Relaxed structures: Ga2Al2N3P

In Ga2Al2N3P, every P atom was replaced by As or Sb. Each began in the structure of Ga2Al2N3P, and the atoms and the lattice relaxed within its symmetry.

Ga2Al2N3P (Cmm2), relaxed in mBEEF (VASP):
{"group": "Cmm2", "cell": {"a": 6.585, "b": 6.707, "c": 4.667}, "sites": [["Al", "4e", 0, 0.2732, 0.523], ["Ga", "4d", 0.2307, 0.5, 0.9792], ["N", "2b", 0, 0.5, 0.2664], ["N", "4c", 0.25, 0.25, 0.7375], ["P", "2a", 0, 0, 0.2542]]}

Ga2Al2N3As (Cmm2), relaxed in mBEEF (VASP):
{"group": "Cmm2", "cell": {"a": 6.659, "b": 6.796, "c": 4.741}, "sites": [["Al", "4e", 0, 0.2772, 0.5264], ["As", "2a", 0, 0, 0.2556], ["Ga", "4d", 0.2272, 0.5, 0.9753], ["N", "2b", 0, 0.5, 0.2691], ["N", "4c", 0.25, 0.25, 0.7359]]}

Ga2Al2N3Sb (Cmm2), relaxed in mBEEF (VASP):
{"group": "Cmm2", "cell": {"a": 6.694, "b": 7.086, "c": 4.881}, "sites": [["Al", "4e", 0, 0.2871, 0.5386], ["Ga", "4d", 0.2075, 0.5, 0.957], ["N", "2b", 0, 0.5, 0.2861], ["N", "4c", 0.25, 0.25, 0.735], ["Sb", "2a", 0, 0, 0.2527]]}

Ga2Al2N3As (Cmm2), held on the lattice of Ga2Al2N3P, relaxed in mBEEF (VASP):
{"group": "Cmm2", "cell": {"a": 6.586, "b": 6.706, "c": 4.666}, "sites": [["Al", "4e", 0, 0.2776, 0.5267], ["As", "2a", 0, 0, 0.2555], ["Ga", "4d", 0.2266, 0.5, 0.9759], ["N", "2b", 0, 0.5, 0.2671], ["N", "4c", 0.25, 0.25, 0.7361]]}
